Relaxed structures from a DFT study of interstitial N in ZrO2 (Pca21)

They can include metastable forms and reference structures, such as a clean host or a free molecule. Learned potentials proposed many of the starting structures, and made any amorphous part.

A periodic cell (NO64Zr32, atomic moments summing to 0.7 μB), relaxed in r2SCAN:
97
Lattice="10.5722 0 0 5.2861 -10.1442 0 5.2861 0 -10.1948" pbc="T T T"
Zr 13.367 -6.251 -10.185
Zr 18.626 -6.261 -10.178
Zr 10.733 -3.899 -10.181
O 19.863 -9.874 -8.991
O 6.72 -0.143 -8.988
O 14.626 -9.968 -8.925
O 12.006 -5.258 -8.896
O 17.259 -5.252 -8.908
O 9.341 -4.888 -8.903
O 14.642 -4.879 -8.893
O 11.976 -0.197 -8.923
O 6.061 -2.825 -8.487
O 13.917 -2.183 -8.464
O 11.26 -7.962 -8.384
O 16.555 -7.967 -8.361
O 13.916 -7.276 -8.374
O 8.628 -2.196 -8.351
O 8.599 -7.249 -8.34
O 11.286 -2.901 -8.335
Zr 5.134 -1.099 -7.873
Zr 13.047 -8.968 -7.666
Zr 10.403 -6.259 -7.653
Zr 10.391 -1.198 -7.666
Zr 18.317 -8.969 -7.645
Zr 15.679 -6.264 -7.64
Zr 7.744 -3.894 -7.63
Zr 13.089 -3.872 -7.636
O 9.126 -10.104 -6.405
O 14.403 -9.975 -6.383
O 6.528 -5.34 -6.371
O 11.769 -5.268 -6.357
O 9.15 -4.908 -6.364
O 6.469 -0.246 -6.427
O 11.743 -0.19 -6.366
O 14.386 -4.981 -6.339
N 4.819 -2.554 -6.347
O 7.221 -8.017 -5.778
O 12.479 -8.003 -5.83
O 9.842 -7.325 -5.846
O 15.129 -7.286 -5.813
O 12.568 -2.885 -5.796
O 9.873 -2.197 -5.815
O 7.256 -2.962 -5.734
Zr 10.7 -9.036 -5.135
Zr 15.963 -8.965 -5.098
Zr 8.106 -6.296 -5.113
Zr 13.323 -6.301 -5.086
Zr 10.719 -3.909 -5.1
O 4.575 -2.142 -5.079
Zr 8.074 -1.213 -5.119
Zr 5.482 -4.052 -4.982
Zr 13.233 -1.126 -5.032
O 6.653 -0.241 -3.852
O 14.587 -9.98 -3.842
O 9.281 -9.924 -3.825
O 6.72 -5.338 -3.793
O 11.969 -5.278 -3.814
O 9.351 -4.907 -3.822
O 14.596 -4.923 -3.777
O 11.922 -0.17 -3.807
O 11.254 -7.981 -3.311
O 8.623 -7.262 -3.257
O 13.901 -7.294 -3.261
O 11.249 -2.891 -3.289
O 8.601 -2.199 -3.257
O 5.951 -7.978 -3.239
O 5.962 -2.994 -3.111
O 3.217 -2.103 -3.078
Zr 13.005 -8.988 -2.578
Zr 10.401 -6.282 -2.553
Zr 5.073 -1.22 -2.566
Zr 10.371 -1.194 -2.556
Zr 7.751 -8.955 -2.545
Zr 5.096 -6.282 -2.509
Zr 7.766 -3.91 -2.527
Zr 13.024 -3.903 -2.533
O 9.136 -9.959 -1.272
O 14.41 -9.954 -1.311
O 11.771 -5.27 -1.267
O 9.138 -4.899 -1.257
O 1.203 -0.194 -1.292
O 6.468 -0.202 -1.296
O 6.492 -5.286 -1.244
O 3.837 -4.888 -1.244
O 12.484 -7.964 -0.738
O 7.208 -7.943 -0.731
O 9.85 -7.272 -0.719
O 4.548 -7.247 -0.7
O 1.921 -2.908 -0.728
O 7.229 -2.915 -0.69
O 4.592 -2.179 -0.672
O 9.855 -2.172 -0.732
Zr 5.443 -8.94 -0.056
Zr 10.713 -8.974 -0.007
Zr 10.727 -3.883 -0.004
Zr 2.8 -1.211 -0.032
Zr 8.048 -1.178 -0.046

A periodic cell (NO64Zr32, charge -1), relaxed in r2SCAN:
97
Lattice="10.5722 0 0 5.2861 -10.1442 0 5.2861 0 -10.1948" pbc="T T T"
Zr 10.7 -8.971 -10.193
Zr 16.003 -8.973 -10.166
Zr 13.383 -6.241 -10.173
Zr 8.046 -1.217 -10.191
O 15.35 -6.986 -10.109
O 11.969 -5.258 -8.957
O 17.262 -5.261 -8.957
O 9.327 -4.878 -8.963
O 19.9 -9.96 -8.916
O 14.596 -9.926 -8.914
O 14.588 -4.803 -8.911
O 6.677 -0.206 -8.912
O 11.977 -0.219 -8.927
O 8.6 -7.25 -8.386
O 5.988 -2.878 -8.403
O 11.259 -2.889 -8.365
O 8.633 -2.176 -8.364
O 13.905 -2.165 -8.366
O 11.223 -7.986 -8.343
O 16.536 -8.056 -8.202
O 13.792 -7.158 -8.161
Zr 15.667 -6.279 -7.686
Zr 10.4 -6.25 -7.692
Zr 7.747 -3.883 -7.689
Zr 13.046 -3.878 -7.668
Zr 5.114 -1.192 -7.654
Zr 10.404 -1.161 -7.655
Zr 13.023 -8.961 -7.641
Zr 18.333 -8.965 -7.646
O 9.143 -9.951 -6.354
O 14.436 -9.939 -6.365
O 6.492 -5.251 -6.425
O 11.793 -5.248 -6.415
O 9.156 -4.857 -6.433
O 14.441 -4.872 -6.38
O 6.499 -0.187 -6.37
O 11.795 -0.201 -6.349
O 9.885 -7.23 -5.876
O 7.247 -7.961 -5.818
O 12.524 -7.976 -5.814
O 15.202 -7.226 -5.763
O 7.232 -2.878 -5.839
O 12.525 -2.857 -5.833
O 4.59 -2.181 -5.824
O 9.872 -2.162 -5.831
Zr 8.086 -6.234 -5.184
Zr 10.759 -3.85 -5.162
Zr 10.734 -8.938 -5.113
Zr 16.069 -8.945 -5.076
Zr 13.398 -6.273 -5.144
Zr 5.449 -3.889 -5.129
Zr 8.097 -1.173 -5.104
Zr 13.382 -1.154 -5.074
O 6.721 -5.257 -3.862
O 12.036 -5.207 -3.9
O 9.332 -4.815 -3.903
O 9.41 -9.947 -3.787
O 14.671 -9.943 -3.817
O 14.654 -4.878 -3.842
O 6.732 -0.177 -3.826
O 12.058 -0.141 -3.787
O 8.671 -7.266 -3.469
O 11.362 -7.894 -3.398
O 13.943 -7.253 -3.274
O 6.005 -2.887 -3.288
O 11.287 -2.862 -3.302
O 3.369 -2.2 -3.288
O 8.638 -2.166 -3.269
O 6.047 -7.945 -3.208
Zr 10.428 -6.192 -2.732
Zr 13.044 -8.947 -2.56
Zr 5.13 -6.249 -2.58
Zr 7.773 -3.884 -2.583
Zr 13.068 -3.888 -2.588
Zr 10.44 -1.161 -2.554
Zr 5.132 -1.194 -2.544
Zr 7.877 -8.845 -2.44
O 9.11 -10.09 -1.255
O 14.427 -9.958 -1.276
O 6.52 -5.267 -1.308
O 11.791 -5.29 -1.342
O 3.863 -4.887 -1.304
O 9.173 -4.894 -1.312
O 1.203 -0.176 -1.254
O 6.508 -0.197 -1.29
N 9.747 -7.515 -1.242
O 12.514 -7.983 -0.701
O 4.579 -7.251 -0.729
O 1.923 -2.911 -0.749
O 7.227 -2.895 -0.734
O 4.573 -2.226 -0.718
O 9.868 -2.195 -0.73
O 7.207 -7.98 -0.588
Zr 13.363 -6.261 -0.042
Zr 5.444 -3.903 -0.028
Zr 10.716 -3.93 -0.048
Zr 8.091 -1.192 -0.022

A periodic cell (NO64Zr32, charge -1), relaxed in r2SCAN:
97
Lattice="10.5722 0 0 5.2861 -10.1442 0 5.2861 0 -10.1948" pbc="T T T"
Zr 10.73 -8.932 -10.175
Zr 16.003 -8.929 -10.188
Zr 13.384 -6.215 -10.179
Zr 10.759 -3.849 -10.17
Zr 8.065 -1.192 -10.179
O 14.645 -9.942 -8.914
O 19.939 -9.917 -8.911
O 12.036 -5.226 -8.894
O 17.287 -5.229 -8.915
O 9.363 -4.851 -8.916
O 14.688 -4.827 -8.9
O 6.737 -0.117 -8.921
O 11.992 -0.149 -8.927
O 6.158 -2.73 -8.6
O 13.874 -2.109 -8.473
O 11.292 -7.906 -8.36
O 16.562 -7.935 -8.366
O 13.953 -7.27 -8.428
O 8.636 -7.224 -8.365
O 8.684 -2.176 -8.364
O 11.306 -2.867 -8.334
Zr 13.069 -8.94 -7.664
Zr 18.344 -8.925 -7.664
Zr 7.757 -3.865 -7.663
Zr 10.424 -1.164 -7.662
Zr 10.426 -6.204 -7.645
Zr 15.678 -6.244 -7.621
Zr 13.134 -3.828 -7.584
Zr 5.127 -1.209 -7.619
O 15.119 -3.011 -6.667
O 9.125 -9.879 -6.371
O 14.436 -9.942 -6.375
O 6.503 -5.255 -6.363
O 14.272 -5.165 -6.415
O 9.126 -4.855 -6.369
O 11.789 -0.164 -6.362
O 6.529 -0.139 -6.398
O 11.728 -5.202 -6.35
O 7.25 -2.859 -5.852
O 12.491 -7.951 -5.832
O 7.224 -7.935 -5.813
O 15.151 -7.308 -5.797
O 9.87 -7.226 -5.814
O 12.571 -2.858 -5.773
O 9.889 -2.147 -5.816
N 4.655 -2.009 -5.607
Zr 10.719 -8.954 -5.124
Zr 16.014 -8.942 -5.091
Zr 13.318 -6.297 -5.06
Zr 8.096 -6.24 -5.111
Zr 10.72 -3.853 -5.101
Zr 8.085 -1.15 -5.121
Zr 13.315 -1.096 -5.068
Zr 5.501 -3.877 -5.017
O 9.34 -9.915 -3.812
O 14.617 -9.926 -3.823
O 6.737 -5.232 -3.797
O 11.981 -5.233 -3.813
O 9.36 -4.855 -3.818
O 14.64 -4.862 -3.827
O 6.691 -0.174 -3.835
O 11.978 -0.134 -3.772
O 5.991 -7.913 -3.257
O 11.291 -7.917 -3.301
O 8.638 -7.234 -3.272
O 11.277 -2.842 -3.291
O 8.631 -2.163 -3.297
O 13.926 -7.239 -3.22
O 6.01 -2.869 -3.199
O 3.318 -2.123 -3.191
Zr 13.03 -8.943 -2.553
Zr 10.409 -6.233 -2.558
Zr 13.059 -3.86 -2.574
Zr 10.4 -1.153 -2.552
Zr 7.761 -8.91 -2.514
Zr 5.126 -6.226 -2.527
Zr 7.79 -3.85 -2.523
Zr 5.096 -1.163 -2.546
O 9.121 -9.942 -1.253
O 14.429 -9.91 -1.277
O 6.506 -5.227 -1.252
O 11.796 -5.241 -1.277
O 9.15 -4.869 -1.265
O 3.863 -4.849 -1.269
O 6.481 -0.143 -1.282
O 1.196 -0.157 -1.249
O 9.866 -7.245 -0.751
O 1.953 -2.858 -0.8
O 9.848 -2.179 -0.788
O 7.218 -7.907 -0.717
O 12.507 -7.928 -0.715
O 4.586 -7.218 -0.698
O 7.227 -2.849 -0.72
O 4.598 -2.152 -0.685
Zr 13.379 -6.227 -0.004
Zr 10.762 -3.848 -0.025
Zr 8.091 -1.14 -0.017

A periodic cell (NO128Zr64, charge -3), relaxed in r2SCAN:
193
Lattice="0 10.1442 10.1948 0 10.1442 -10.1948 -10.5722 10.1442 0" pbc="T T T"
O -1.249 10.35 -8.945
O -3.891 15.03 -8.916
O -6.511 15.398 -8.934
O -9.271 19.841 -8.851
O -7.22 18.067 -8.357
O -2.013 13.082 -8.278
Zr -2.799 11.313 -7.666
Zr -5.451 14.032 -7.677
Zr -0.201 8.949 -7.642
Zr -8.106 16.41 -7.65
O -1.43 10.325 -6.367
O -4.071 15.022 -6.368
O -6.713 15.393 -6.381
O -9.344 20.084 -6.344
O -5.981 13.017 -5.883
O -0.719 7.941 -5.782
O -3.337 12.323 -5.796
O -8.627 17.395 -5.813
O -3.365 17.412 -5.845
O -5.999 18.092 -5.787
O -0.709 13.083 -5.698
O -8.612 22.455 -5.663
Zr -2.48 8.962 -5.089
Zr -5.133 11.341 -5.107
Zr -7.777 14.019 -5.127
Zr -2.494 14.03 -5.079
Zr -10.404 16.38 -5.068
Zr -5.13 16.384 -5.098
Zr -7.781 19.114 -5.105
Zr -10.39 21.487 -5.116
O -6.499 10.305 -3.871
O -1.177 5.235 -3.796
O -3.862 9.961 -3.818
O -1.221 10.345 -3.825
O -9.089 15.02 -3.802
O -3.866 15.042 -3.81
O -6.497 15.398 -3.837
O -1.216 15.42 -3.809
O -9.153 20.112 -3.816
O -3.868 20.09 -3.828
O -6.511 20.49 -3.817
O -9.136 25.185 -3.812
O -7.131 12.961 -3.42
O -1.942 7.957 -3.259
O -4.567 12.339 -3.272
O -9.854 17.441 -3.3
O -4.581 17.409 -3.279
O -7.232 18.115 -3.254
O -1.939 18.099 -3.29
O -1.962 13.059 -3.219
O -9.9 22.465 -3.215
O -7.244 23.202 -3.223
Zr -5.462 8.966 -2.572
Zr -0.159 8.969 -2.572
Zr -2.815 11.337 -2.553
Zr -8.144 11.363 -2.64
Zr -5.477 14.046 -2.553
Zr -0.163 14.047 -2.551
Zr -5.466 19.1 -2.56
Zr -8.104 21.485 -2.56
Zr -2.776 6.23 -2.539
Zr -8.092 16.389 -2.504
Zr -2.806 16.417 -2.538
Zr -0.035 3.759 -2.421
O -8.969 12.858 -1.435
O -4.069 9.945 -1.271
O -1.432 10.344 -1.279
O -6.685 10.363 -1.347
O -4.07 15.019 -1.271
O -9.483 15.262 -1.317
O -6.721 15.372 -1.29
O -1.43 15.414 -1.267
O -9.364 20.111 -1.283
O -4.088 20.097 -1.276
O -6.719 20.481 -1.277
O -9.365 25.199 -1.263
O -1.483 5.219 -1.24
O -6.021 7.968 -0.753
O -3.355 7.261 -0.716
O -0.718 7.963 -0.743
O -3.361 12.317 -0.703
O -5.985 13.019 -0.726
O -0.708 13.04 -0.716
O -3.362 17.405 -0.725
O -8.644 17.45 -0.689
O -5.993 18.087 -0.728
O -0.719 18.098 -0.742
O -8.638 22.477 -0.715
O -3.355 22.462 -0.723
O -5.991 23.174 -0.726
O -8.651 27.612 -0.708
O -0.728 2.89 -0.554
Zr -2.513 3.873 0.019
Zr -5.152 6.282 -0.023
Zr -2.486 8.969 -0.02
Zr -7.778 9.105 0.017
Zr -5.149 11.301 -0.006
Zr -2.488 14.035 -0.019
Zr -10.46 16.414 0.016
Zr -5.16 16.363 -0.013
Zr -7.764 19.104 -0.007
Zr -2.475 19.132 -0.025
Zr -10.418 21.473 -0.021
Zr -5.128 21.469 -0.016
Zr -7.769 24.182 -0.017
Zr -10.403 26.576 0.012
Zr -10.194 11.407 0.117
Zr -7.795 13.743 0.136
N -8.197 11.753 0.492
O -1.26 5.272 1.301
O -3.815 9.964 1.28
O -6.386 10.192 1.293
O -1.203 10.319 1.258
O -9.211 14.933 1.264
O -3.862 15.021 1.28
O -6.509 15.371 1.274
O -1.234 15.394 1.269
O -9.153 20.086 1.254
O -3.875 20.083 1.27
O -6.495 20.459 1.266
O -9.144 25.147 1.273
O -4.569 7.25 1.809
O -1.924 7.932 1.8
O -1.953 13.019 1.794
O -9.853 17.37 1.849
O -4.594 17.378 1.833
O -7.221 18.076 1.838
O -1.95 18.091 1.808
O -9.878 22.466 1.808
O -4.583 22.468 1.808
O -7.212 23.159 1.786
O -4.634 12.322 1.85
O -9.928 27.453 1.895
O -10.061 12.206 2.178
O -7.268 13.222 2.258
Zr -2.811 6.237 2.534
Zr -0.164 8.935 2.517
Zr -8.11 11.34 2.533
Zr -2.811 11.338 2.537
Zr -0.166 14.037 2.525
Zr -8.087 16.333 2.507
Zr -2.804 16.394 2.541
Zr -5.442 19.09 2.539
Zr -8.082 21.463 2.503
Zr -0.207 3.889 2.595
Zr -5.418 8.917 2.585
Zr -5.421 14.055 2.61
O -1.431 5.271 3.846
O -4.051 9.959 3.831
O -6.683 10.339 3.831
O -1.436 10.296 3.777
O -9.344 15.023 3.831
O -1.422 15.396 3.83
O -9.338 20.063 3.775
O -4.072 20.111 3.82
O -6.713 20.472 3.795
O -9.371 25.147 3.839
O -4.032 15.045 3.856
O -6.672 15.474 3.85
O -0.745 12.992 4.288
O -8.627 22.471 4.272
O -0.705 7.948 4.362
O -3.334 12.33 4.385
O -8.627 17.387 4.365
O -3.35 17.424 4.361
O -5.965 18.12 4.389
O -5.911 13.099 4.526
Zr -10.417 21.445 4.986
Zr -2.482 8.955 5.08
Zr -5.12 11.327 5.1
Zr -7.743 14.042 5.086
Zr -2.433 14.028 5.133
Zr -10.394 16.404 5.1
Zr -5.11 16.411 5.114
Zr -7.758 19.09 5.057
O -1.217 10.323 6.319
O -9.154 20.087 6.327
O -3.837 15.02 6.39
O -6.493 15.418 6.392
O -9.879 22.484 6.637
O -4.58 12.322 6.947
O -9.87 17.419 6.921
O -4.569 17.401 6.932
O -7.221 18.093 6.894
O -1.897 13.007 6.968
Zr -0.169 8.995 7.635
Zr -2.798 11.313 7.635
Zr -5.45 14.031 7.633
Zr -8.099 16.434 7.667
O -1.457 10.292 8.862
O -4.105 15.037 8.927
O -6.728 15.412 8.925
O -9.349 20.169 8.877

A periodic cell (NO128Zr64, charge -1), relaxed in r2SCAN:
193
Lattice="0 10.1442 10.1948 0 10.1442 -10.1948 -10.5722 10.1442 0" pbc="T T T"
O -1.278 10.31 -8.904
O -3.867 15.04 -8.929
O -6.505 15.417 -8.932
O -9.225 19.978 -8.905
O -1.949 13.033 -8.373
O -7.227 18.107 -8.391
Zr -2.814 11.325 -7.656
Zr -5.447 14.044 -7.679
Zr -8.092 16.415 -7.659
Zr -0.165 8.945 -7.64
O -1.423 10.331 -6.368
O -4.073 15.034 -6.379
O -6.708 15.407 -6.386
O -9.327 20.076 -6.369
O -5.981 13.024 -5.882
O -0.702 7.949 -5.803
O -3.341 12.336 -5.82
O -8.623 17.399 -5.818
O -3.349 17.402 -5.825
O -5.994 18.113 -5.84
O -0.712 13.076 -5.734
O -8.589 22.443 -5.739
Zr -2.474 8.968 -5.1
Zr -5.118 11.349 -5.118
Zr -7.757 14.026 -5.129
Zr -2.493 14.04 -5.09
Zr -10.395 16.393 -5.093
Zr -5.134 16.406 -5.113
Zr -7.766 19.127 -5.128
Zr -10.389 21.483 -5.142
O -6.482 10.29 -3.878
O -1.172 5.233 -3.806
O -3.851 9.963 -3.828
O -1.21 10.346 -3.831
O -9.108 15.02 -3.806
O -3.875 15.036 -3.823
O -6.5 15.394 -3.839
O -1.225 15.413 -3.822
O -9.15 20.104 -3.833
O -3.862 20.103 -3.833
O -6.506 20.485 -3.842
O -9.139 25.177 -3.816
O -7.145 12.965 -3.405
O -1.931 7.955 -3.276
O -4.57 12.334 -3.273
O -9.858 17.414 -3.279
O -4.579 17.414 -3.285
O -7.219 18.108 -3.279
O -1.934 18.104 -3.281
O -9.88 22.474 -3.261
O -1.956 13.056 -3.24
O -7.227 23.195 -3.242
Zr -8.063 11.259 -2.732
Zr -5.436 8.954 -2.564
Zr -0.156 8.971 -2.572
Zr -2.799 11.335 -2.562
Zr -5.464 14.038 -2.551
Zr -0.157 14.037 -2.56
Zr -2.804 16.401 -2.566
Zr -5.457 19.111 -2.567
Zr -8.1 21.484 -2.574
Zr -0.088 3.837 -2.522
Zr -2.779 6.247 -2.55
Zr -8.085 16.407 -2.543
O -1.431 5.252 -1.266
O -4.07 9.962 -1.286
O -1.423 10.338 -1.284
O -6.72 10.379 -1.324
O -4.049 15.023 -1.284
O -6.673 15.44 -1.302
O -1.419 15.422 -1.276
O -9.356 20.112 -1.29
O -4.079 20.104 -1.282
O -6.715 20.491 -1.292
O -9.355 25.188 -1.272
O -8.58 12.609 -1.248
O -9.376 15.108 -1.248
O -0.7 2.877 -0.717
O -3.354 7.271 -0.734
O -6.003 7.983 -0.736
O -0.712 7.964 -0.736
O -3.342 12.326 -0.716
O -0.703 13.041 -0.726
O -5.964 13.071 -0.67
O -8.632 17.43 -0.715
O -3.352 17.403 -0.745
O -5.984 18.118 -0.72
O -0.702 18.117 -0.719
O -8.637 22.485 -0.733
O -3.342 22.478 -0.729
O -5.984 23.189 -0.725
O -8.648 27.587 -0.732
Zr -2.481 3.895 -0.009
Zr -5.132 6.277 -0.016
Zr -7.791 9.021 -0.034
Zr -2.486 8.972 -0.021
Zr -5.131 11.343 -0.024
Zr -2.48 14.041 -0.017
Zr -10.426 16.415 0.006
Zr -5.118 16.4 -0.025
Zr -7.765 19.118 -0.017
Zr -2.5 19.099 -0.015
Zr -10.411 21.479 -0.022
Zr -5.124 21.481 -0.023
Zr -7.767 24.187 -0.02
Zr -10.411 26.555 -0.004
Zr -10.481 11.303 0.075
Zr -7.736 14.081 0.111
N -8.664 12.275 0.16
O -6.522 10.343 1.247
O -9.153 20.109 1.247
O -1.233 5.262 1.28
O -3.872 9.966 1.261
O -1.226 10.34 1.259
O -9.18 15.039 1.326
O -3.859 15.033 1.272
O -6.495 15.443 1.29
O -1.22 15.4 1.269
O -3.876 20.1 1.267
O -6.502 20.485 1.255
O -9.14 25.171 1.269
O -4.581 7.272 1.815
O -1.94 7.956 1.804
O -4.603 12.328 1.841
O -1.945 13.031 1.81
O -9.862 17.417 1.832
O -4.572 17.412 1.81
O -7.231 18.118 1.84
O -1.937 18.084 1.812
O -9.869 22.481 1.807
O -4.575 22.481 1.81
O -7.219 23.178 1.797
O -9.891 27.502 1.859
O -7.234 13.158 2.096
O -10.033 12.173 2.17
Zr -2.81 6.258 2.533
Zr -5.462 8.978 2.524
Zr -0.17 8.964 2.521
Zr -2.814 11.336 2.53
Zr -8.128 11.354 2.484
Zr -0.16 14.039 2.529
Zr -2.801 16.398 2.544
Zr -5.443 19.109 2.523
Zr -8.085 21.475 2.512
Zr -0.179 3.884 2.584
Zr -5.422 14.046 2.584
Zr -8.091 16.405 2.559
O -1.43 5.259 3.823
O -4.068 9.957 3.811
O -1.435 10.32 3.8
O -6.707 10.364 3.788
O -9.352 15.023 3.847
O -4.042 15.042 3.842
O -6.688 15.443 3.844
O -1.416 15.407 3.83
O -9.345 20.088 3.778
O -4.071 20.114 3.816
O -6.705 20.48 3.795
O -9.354 25.162 3.828
O -0.718 13.014 4.323
O -8.626 22.465 4.325
O -0.707 7.952 4.36
O -3.333 12.332 4.372
O -8.64 17.392 4.378
O -3.347 17.421 4.365
O -5.98 18.099 4.358
O -5.924 13.087 4.475
Zr -7.749 19.084 5.038
Zr -10.419 21.461 5.029
Zr -2.483 8.959 5.082
Zr -5.12 11.332 5.083
Zr -7.749 14.031 5.088
Zr -2.451 14.029 5.105
Zr -10.415 16.4 5.101
Zr -5.11 16.403 5.098
O -9.168 20.042 6.305
O -1.214 10.333 6.353
O -3.835 15.033 6.378
O -6.492 15.417 6.383
O -9.85 22.48 6.766
O -4.573 12.331 6.933
O -1.909 13.019 6.927
O -9.878 17.4 6.931
O -4.568 17.407 6.924
O -7.223 18.104 6.904
Zr -0.162 8.974 7.638
Zr -2.802 11.329 7.629
Zr -5.442 14.038 7.634
Zr -8.093 16.411 7.639
O -1.453 10.308 8.904
O -4.072 15.042 8.92
O -6.712 15.423 8.921
O -9.348 20.189 8.884

A periodic cell (NO128Zr64, charge +1), relaxed in r2SCAN:
193
Lattice="0 10.1442 10.1948 0 10.1442 -10.1948 -10.5722 10.1442 0" pbc="T T T"
O -1.255 10.278 -8.98
O -3.843 14.984 -8.914
O -6.491 15.408 -8.903
O -1.634 12.811 -8.409
O -7.242 18.124 -8.347
Zr -0.156 8.98 -7.663
Zr -2.86 11.185 -7.637
Zr -5.436 14.03 -7.642
Zr -8.085 16.4 -7.639
O -10.092 22.364 -7.582
O -1.411 10.339 -6.377
O -4.065 15.033 -6.36
O -6.706 15.395 -6.365
O -9.314 20.041 -6.361
O -3.32 12.33 -5.852
O -0.703 7.962 -5.829
O -5.979 13.027 -5.814
O -8.627 17.378 -5.799
O -3.368 17.421 -5.838
O -6.002 18.089 -5.817
O -8.552 22.416 -5.67
O -0.685 13.185 -5.577
Zr -2.464 8.952 -5.087
Zr -5.117 11.333 -5.092
Zr -7.77 14.036 -5.099
Zr -10.412 16.405 -5.104
Zr -5.129 16.4 -5.091
Zr -7.779 19.085 -5.08
Zr -10.398 21.51 -5.125
Zr -2.507 14.027 -5.04
O -1.23 5.275 -3.83
O -3.862 9.959 -3.822
O -6.502 10.342 -3.807
O -1.216 10.356 -3.832
O -9.153 15.024 -3.812
O -3.884 15.04 -3.797
O -6.515 15.405 -3.808
O -1.232 15.431 -3.788
O -9.166 20.104 -3.822
O -3.859 20.113 -3.818
O -6.508 20.471 -3.816
O -9.135 25.179 -3.774
O -1.931 7.972 -3.27
O -4.585 12.342 -3.282
O -7.236 13.023 -3.265
O -9.872 17.409 -3.267
O -4.58 17.416 -3.272
O -1.942 18.085 -3.289
O -1.987 13.063 -3.186
O -7.236 18.098 -3.245
O -9.88 22.461 -3.227
O -7.209 23.187 -3.224
Zr -0.178 3.888 -2.589
Zr -2.808 6.271 -2.571
Zr -0.156 8.98 -2.56
Zr -8.093 11.323 -2.556
Zr -8.101 21.473 -2.561
Zr -5.454 8.96 -2.544
Zr -2.81 11.323 -2.54
Zr -5.471 14.031 -2.538
Zr -0.167 14.031 -2.546
Zr -8.109 16.398 -2.538
Zr -2.813 16.389 -2.541
Zr -5.451 19.106 -2.545
O -1.428 5.261 -1.283
O -4.074 9.953 -1.269
O -6.728 10.332 -1.253
O -1.424 10.326 -1.276
O -4.09 15.012 -1.261
O -6.738 15.393 -1.257
O -1.432 15.401 -1.255
O -9.348 20.098 -1.273
O -4.074 20.103 -1.267
O -6.71 20.484 -1.27
O -9.389 15.012 -1.242
O -9.354 25.167 -1.249
O -0.841 2.801 -0.914
O -3.353 7.256 -0.719
O -0.707 7.949 -0.716
O -6.007 7.956 -0.709
O -8.728 12.325 -0.706
O -3.371 12.322 -0.701
O -6.046 13.011 -0.708
O -0.706 13.027 -0.701
O -8.648 17.396 -0.698
O -3.37 17.372 -0.712
O -5.999 18.094 -0.713
O -0.719 18.084 -0.742
O -8.622 22.468 -0.707
O -3.368 22.484 -0.733
O -5.981 23.178 -0.704
O -8.62 27.536 -0.692
Zr -10.516 11.226 -0.22
Zr -2.488 3.923 -0.078
Zr -5.129 6.259 -0.007
Zr -7.785 8.971 0.019
Zr -2.477 8.96 -0.004
Zr -5.135 11.321 0.002
Zr -7.811 14.02 0.003
Zr -2.484 14.026 -0.002
Zr -10.419 16.404 0.02
Zr -5.148 16.378 0.007
Zr -7.769 19.113 -0.018
Zr -2.502 19.056 -0.014
Zr -10.406 21.475 -0.003
Zr -5.126 21.47 -0.01
Zr -7.764 24.168 0.012
Zr -10.409 26.541 -0.001
O -9.186 10.119 1.249
O -1.262 5.233 1.278
O -3.865 9.946 1.28
O -6.504 10.322 1.301
O -1.217 10.331 1.271
O -9.142 15.04 1.341
O -3.868 15.016 1.281
O -6.518 15.376 1.29
O -1.214 15.405 1.282
O -3.903 20.043 1.276
O -9.15 20.087 1.277
O -6.507 20.485 1.283
O -9.136 25.18 1.295
N -0.189 2.485 1.438
O -4.592 7.242 1.818
O -1.937 7.956 1.834
O -4.62 12.324 1.836
O -1.943 13.028 1.833
O -4.599 17.379 1.841
O -7.231 18.106 1.82
O -1.946 18.091 1.833
O -9.849 22.481 1.822
O -4.455 22.5 1.814
O -7.179 23.157 1.83
O -9.85 27.592 1.812
O -7.339 13.009 1.854
O -9.886 17.378 1.872
Zr -2.831 6.268 2.536
Zr -0.162 8.969 2.549
Zr -2.812 11.33 2.538
Zr -0.158 14.034 2.542
Zr -2.808 16.391 2.543
Zr -5.472 19.082 2.541
Zr -8.091 21.467 2.544
Zr -5.439 8.947 2.553
Zr -8.036 11.277 2.622
Zr -5.462 14.028 2.557
Zr -8.062 16.424 2.575
Zr -0.124 4.126 2.745
O -4.071 9.957 3.828
O -6.688 10.313 3.842
O -1.432 10.336 3.81
O -4.075 15.024 3.818
O -6.695 15.407 3.845
O -1.422 15.41 3.819
O -9.353 20.116 3.816
O -4.057 20.079 3.825
O -6.698 20.481 3.832
O -9.356 25.175 3.83
O -1.438 5.328 3.858
O -9.282 15.095 3.924
O -0.695 7.989 4.413
O -3.358 12.331 4.362
O -5.991 13.024 4.377
O -0.705 13.034 4.362
O -8.638 17.444 4.392
O -3.344 17.397 4.391
O -5.996 18.095 4.37
O -8.631 22.483 4.372
Zr -2.494 8.97 5.083
Zr -5.12 11.324 5.098
Zr -7.739 14.035 5.149
Zr -2.489 14.039 5.066
Zr -5.118 16.399 5.094
Zr -7.759 19.123 5.1
Zr -10.415 21.477 5.08
Zr -10.404 16.459 5.175
O -1.227 10.339 6.351
O -3.861 15.033 6.372
O -6.491 15.403 6.394
O -9.151 20.106 6.355
O -1.951 13.03 6.848
O -4.582 12.335 6.919
O -4.578 17.409 6.933
O -7.221 18.101 6.93
O -9.872 22.46 6.924
O -9.848 17.398 6.956
Zr -0.188 8.94 7.591
Zr -2.814 11.358 7.621
Zr -5.439 14.029 7.654
Zr -8.068 16.398 7.678
O -1.462 10.266 8.859
O -4.044 15.025 8.923
O -6.695 15.398 8.94
O -9.34 20.021 8.871
